Relaxed structures: MnSi2O5

In MnSi2O5, one Si atom in 8 (4-fold site) was replaced by Al or Ga. All runs used one cell of 32 atoms, in which the atoms and the lattice relaxed.

MnSi2O5 (C2/c), spin-polarized, relaxed in PBEsol:
{"group": "C2/c", "cell": {"a": 6.47, "b": 8.092, "c": 6.636, "beta": 115.27}, "sites": [["Mn", "4e", 0, 0.3175, 0.25], ["O", "4e", 0, 0.065, 0.25], ["O", "8f", 0.0767, 0.2124, 0.5924], ["O", "8f", 0.1992, 0.4589, 0.8978], ["Si", "4a", 0, 0, 0], ["Si", "4e", 0, 0.3291, 0.75]]}

Al substituting for Si (4-fold site) in MnSi2O5 (C2/c), 1 in 8, spin-polarized, relaxed in PBEsol:
32
Lattice="-6.7575 0.0261 0.0943 0.3601 -3.9862 5.9727 0.3287 3.9638 5.9593" pbc="T T T"
O -5.149 0.047 0.923
O -0.833 0.453 1.484
O -3.168 0.326 2.33
Si -1.504 0.008 3.018
O -4.592 -2.275 3.526
O -1.327 1.78 3.474
O 0.091 -0.22 3.668
Mn -2.468 -2.462 4.444
Mn -5.872 1.521 4.438
O -2.246 -0.462 4.515
Si -2.202 2.713 4.515
Al -5.546 -1.246 4.582
O -4.599 0.091 5.188
O -2.831 1.817 5.721
O -6.301 -2.235 5.79
Si 0.352 -3.984 5.973
Si -3.055 0.035 5.982
O -3.188 -1.772 6.346
O 0.19 2.185 6.29
O -1.421 0.046 6.824
Si -0.493 1.249 7.445
Si -3.875 -2.715 7.495
Mn -0.265 -1.566 7.471
O -3.805 0.468 7.496
Mn -3.607 2.431 7.626
O -6.184 0.326 8.334
O -4.778 -1.749 8.492
O -1.379 2.211 8.461
Si -4.539 0.004 9.009
O -2.921 -0.384 9.671
O -5.272 -0.506 10.529
O -0.918 -0.068 11.083

Ga substituting for Si (4-fold site) in MnSi2O5 (C2/c), 1 in 8, spin-polarized, relaxed in PBEsol:
32
Lattice="-6.8446 0 0.1079 0.3362 -4.0007 5.9477 0.3362 4.0007 5.9477" pbc="T T T"
Si -0.018 0.001 0.01
O -5.237 0.136 0.91
O -0.836 0.433 1.496
O -3.196 0.129 2.228
Si -1.546 0.007 3.02
O -1.657 1.821 3.322
O 0.016 0.028 3.76
Mn -2.315 -2.478 4.501
O -2.315 -0.473 4.501
Si -2.315 2.743 4.501
Ga -5.737 -1.258 4.555
Mn -5.737 1.577 4.555
O -4.646 0.028 5.243
O 0.225 -2.264 5.664
O -2.972 1.821 5.681
Si -3.083 0.007 5.983
O 0.33 2.213 6.343
O -3.117 -1.803 6.4
O -1.433 0.129 6.774
Mn -0.489 -1.598 7.426
Si -0.419 1.241 7.443
Si -3.874 -2.759 7.507
O -3.794 0.433 7.506
Mn -3.804 2.403 7.524
O -6.236 0.136 8.2
O -4.623 -1.788 8.607
O -1.176 2.198 8.55
Si -4.611 0.001 8.992
O -4.518 1.737 9.286
O -3.018 -0.181 9.809
O -5.401 -0.437 10.503
O -0.939 -0.181 11.088
